Relaxed structures: LaAuN

One point defect at a time was put into LaAuN: N vacancy; Au vacancy. The perfect cell has 24 atoms. Its lattice was held, and the atoms relaxed.

LaAuN (P4/nmm), relaxed in PBEsol (Quantum ESPRESSO):
{"group": "P4/nmm", "origin": 2, "cell": {"a": 3.643, "c": 8.017}, "sites": [["Au", "2c", 0.25, 0.25, 0.5792], ["La", "2c", 0.25, 0.25, 0.1657], ["N", "2c", 0.25, 0.25, 0.8663]]}

A neutral N vacancy in LaAuN (P4/nmm), 24-atom cell, relaxed in r2SCAN (VASP):
{"group": "I4mm", "cell": {"a": 7.344, "c": 16.327}, "sites": [["Au", "2a", 0, 0, 0.3054], ["Au", "2a", 0, 0, 0.7837], ["Au", "4b", 0, 0.5, 0.2857], ["Au", "8c", 0.2438, 0.2438, 0.2148], ["La", "2a", 0, 0, 0.0868], ["La", "2a", 0, 0, 0.5975], ["La", "4b", 0, 0.5, 0.08], ["La", "8c", 0.2419, 0.2419, 0.9159], ["N", "2a", 0, 0, 0.933], ["N", "4b", 0, 0.5, 0.4311], ["N", "8c", 0.2449, 0.2449, 0.5609]]}

A neutral N vacancy in LaAuN (P4/nmm), 24-atom cell, relaxed in PBEsol (Quantum ESPRESSO):
{"group": "I4mm", "cell": {"a": 7.285, "c": 16.035}, "sites": [["Au", "2a", 0, 0, 0.2961], ["Au", "2a", 0, 0, 0.7852], ["Au", "4b", 0, 0.5, 0.2876], ["Au", "8c", 0.2464, 0.2464, 0.213], ["La", "2a", 0, 0, 0.0879], ["La", "2a", 0, 0, 0.5973], ["La", "4b", 0, 0.5, 0.0819], ["La", "8c", 0.2426, 0.2426, 0.9155], ["N", "2a", 0, 0, 0.9321], ["N", "4b", 0, 0.5, 0.4315], ["N", "8c", 0.2459, 0.2459, 0.563]]}

A neutral Au vacancy in LaAuN (P4/nmm), 24-atom cell, relaxed in r2SCAN (VASP):
{"group": "I4mm", "cell": {"a": 7.344, "c": 16.327}, "sites": [["Au", "2a", 0, 0, 0.7988], ["Au", "4b", 0, 0.5, 0.2871], ["Au", "8c", 0.2274, 0.2274, 0.7074], ["La", "2a", 0, 0, 0.0836], ["La", "2a", 0, 0, 0.5788], ["La", "4b", 0, 0.5, 0.0814], ["La", "8c", 0.248, 0.248, 0.418], ["N", "2a", 0, 0, 0.4367], ["N", "2a", 0, 0, 0.9383], ["N", "4b", 0, 0.5, 0.4333], ["N", "8c", 0.2471, 0.2471, 0.0671]]}

A neutral Au vacancy in LaAuN (P4/nmm), 24-atom cell, relaxed in PBEsol (Quantum ESPRESSO):
{"group": "I4mm", "cell": {"a": 7.285, "c": 16.035}, "sites": [["Au", "2a", 0, 0, 0.799], ["Au", "4b", 0, 0.5, 0.288], ["Au", "8c", 0.2277, 0.2277, 0.7073], ["La", "2a", 0, 0, 0.0847], ["La", "2a", 0, 0, 0.5799], ["La", "4b", 0, 0.5, 0.0821], ["La", "8c", 0.248, 0.248, 0.4173], ["N", "2a", 0, 0, 0.4361], ["N", "2a", 0, 0, 0.9382], ["N", "4b", 0, 0.5, 0.4326], ["N", "8c", 0.247, 0.247, 0.0671]]}
